Tetragonal AuCu2AsS4 from first principles

The starting structure is that of Cu3AsS4 (P-43m), with 1/3 of the Cu replaced by Au in one ordered arrangement.

How was it computed?
We optimised the atoms and lattice with plane-wave PBE in VASP, keeping the symmetry. For comparison we relaxed it with the machine-learned potential PET-MAD-S 1.6.

Computing times, on virtual CPUs of a shared server
Method | k-points | One run
PBE (VASP) | 7×7×8 | 3.6 min on 1 CPU
TPSS (VASP) | 7×7×8 | 8.6 min on 2 CPUs
PET-MAD-S 1.6 | n/a | under 1 s on 1 CPU
One run is the wall time to compute the 8-atom cell from scratch, at fixed geometry with those k-points, plus any analysis of its bands, orbitals and charges, which differs between methods.

The density of states is a broadened average over interpolated bands, and can be 20% or more from the value at the Fermi level itself. The formation energy's elemental references include the S8 molecule.

Where are the atoms?
The crystal is tetragonal, P-42m (No. 111), with a = 5.499 Å, c = 5.340 Å. Its sites are S 4n (0.243, 0.243, 0.266); Cu 2f (0, 1/2, 1/2); As 1a (0, 0, 0); Au 1d (1/2, 1/2, 0).

What does the calculation predict?
Formation energy (eV/atom): PBE gives −0.074, PET-MAD-S 1.6 gives −0.141
Volume per atom (Å³): PBE gives 20.19, PET-MAD-S 1.6 gives 19.49
Density of states at E_F (states/eV per atom): PBE gives 0.47

It has no band gap in PBE, and the states at the Fermi level are mainly S p and Cu d.

What is known of its stability?
At 0 K, PET-MAD-S 1.6 finds a vibration that is very soft or unstable.